Relaxed structures: Ag5Cl3Br2

In Ag5Cl3Br2, every Ag atom was replaced by Na, Cu or Au. Each began in the structure of Ag5Cl3Br2, and the atoms and the lattice relaxed within its symmetry.

Na5Cl3Br2 (Immm), held on the lattice of Ag5Cl3Br2, relaxed in PBEsol (GPAW):
{"group": "Immm", "cell": {"a": 3.926, "b": 5.559, "c": 19.528}, "sites": [["Br", "4j", 0, 0.5, 0.3004], ["Cl", "2b", 0, 0.5, 0.5], ["Cl", "4j", 0, 0.5, 0.0963], ["Na", "2c", 0, 0, 0.5], ["Na", "4i", 0, 0, 0.0953], ["Na", "4i", 0, 0, 0.3066]]}
